Relaxed structures: Ga2Al3

Films of Ga2Al3 with (10-11) faces were cut to different thicknesses. Each has the bulk's composition, and bare surfaces. Indices refer to the conventional cell of the ordered crystal (R-3m). On the cubic axes of the simpler crystal in which Al and Ga aren't told apart, (10-11) is of the type {733}. The in-plane lattice was held at the bulk's, and all atoms relaxed.

The (10-11) surface of Ga2Al3 (R-3m), 5.0 Å film, relaxed in r2SCAN:
10
Lattice="11.4386 -0.0055 0 -0.364 2.8681 0 0 0 17.5075" pbc="T T F"
Ga 8.486 2.534 6.889
Al 6.033 2.223 7.346
Al 10.736 1.362 7.482
Ga 1.611 0.204 7.843
Al 4.08 0.518 7.825
Al 6.633 0.842 9.683
Ga 9.101 1.155 9.664
Al 11.051 2.86 10.025
Al 4.316 2.005 10.162
Ga 1.863 1.694 10.618

The (10-11) surface of Ga2Al3 (R-3m), 5.0 Å film, relaxed in PBEsol:
10
Lattice="11.5119 0 0 -0.3649 2.8756 0 0 0 17.5075" pbc="T T F"
Ga 8.479 2.537 7.047
Al 5.984 2.22 7.241
Al 10.785 1.369 7.487
Ga 1.602 0.203 7.778
Al 4.061 0.515 7.945
Al 6.721 0.853 9.562
Ga 9.18 1.165 9.729
Al 11.144 2.875 10.021
Al 4.433 2.024 10.267
Ga 1.938 1.707 10.46

The (10-11) surface of Ga2Al3 (R-3m), 7.5 Å film, relaxed in r2SCAN:
15
Lattice="11.4386 -0.0055 0 -0.364 2.8681 0 0 0 20.0113" pbc="T T F"
Ga 8.469 2.532 6.56
Al 4.152 0.527 7.205
Al 10.739 1.363 7.534
Al 6.203 2.244 7.889
Ga 1.699 0.216 8.054
Ga 8.663 1.099 9.214
Al 3.968 1.961 9.608
Al 10.712 2.817 10.006
Al 6.382 0.81 10.404
Ga 1.687 1.671 10.797
Ga 8.651 2.555 11.958
Al 4.146 0.526 12.122
Al 11.049 1.402 12.477
Al 6.198 2.244 12.806
Ga 1.881 0.239 13.451

The (10-11) surface of Ga2Al3 (R-3m), 7.5 Å film, relaxed in PBEsol:
15
Lattice="11.5119 0 0 -0.3649 2.8756 0 0 0 20.0113" pbc="T T F"
Ga 8.548 2.546 6.572
Al 4.2 0.533 7.182
Al 10.847 1.377 7.544
Al 6.267 2.256 7.907
Ga 1.754 0.223 8.108
Ga 8.719 1.106 9.205
Al 3.99 1.967 9.591
Al 10.782 2.829 10.006
Al 6.427 0.816 10.42
Ga 1.698 1.676 10.807
Ga 8.663 2.56 11.903
Al 4.15 0.527 12.105
Al 11.082 1.406 12.468
Al 6.217 2.25 12.829
Ga 1.869 0.237 13.439

The (10-11) surface of Ga2Al3 (R-3m), 10.0 Å film, relaxed in r2SCAN:
20
Lattice="11.4386 -0.0055 0 -0.364 2.8681 0 0 0 22.5152" pbc="T T F"
Ga 8.472 2.532 6.544
Al 4.157 0.528 7.21
Al 10.741 1.363 7.51
Al 6.201 2.244 7.913
Ga 1.691 0.215 8.095
Ga 8.568 1.087 9.107
Al 3.924 1.955 9.61
Al 10.613 2.804 10.014
Al 6.315 0.801 10.461
Ga 1.564 1.656 10.803
Ga 8.422 2.526 11.712
Al 4.035 0.512 12.054
Al 10.811 1.372 12.501
Al 6.062 2.227 12.905
Ga 1.782 0.226 13.408
Ga 8.659 1.099 14.421
Al 3.785 1.938 14.602
Al 10.684 2.813 15.005
Al 6.193 0.786 15.305
Ga 1.515 1.649 15.971

The (10-11) surface of Ga2Al3 (R-3m), 10.0 Å film, relaxed in PBEsol:
20
Lattice="11.5119 0 0 -0.3649 2.8756 0 0 0 22.5152" pbc="T T F"
Ga 8.549 2.546 6.546
Al 4.199 0.533 7.195
Al 10.841 1.376 7.515
Al 6.259 2.255 7.905
Ga 1.738 0.221 8.139
Ga 8.631 1.095 9.105
Al 3.947 1.962 9.601
Al 10.685 2.817 10.015
Al 6.358 0.807 10.457
Ga 1.583 1.662 10.813
Ga 8.47 2.536 11.702
Al 4.059 0.515 12.058
Al 10.879 1.381 12.5
Al 6.105 2.236 12.914
Ga 1.786 0.227 13.41
Ga 8.68 1.102 14.376
Al 3.793 1.942 14.61
Al 10.723 2.822 15
Al 6.218 0.789 15.32
Ga 1.503 1.652 15.969
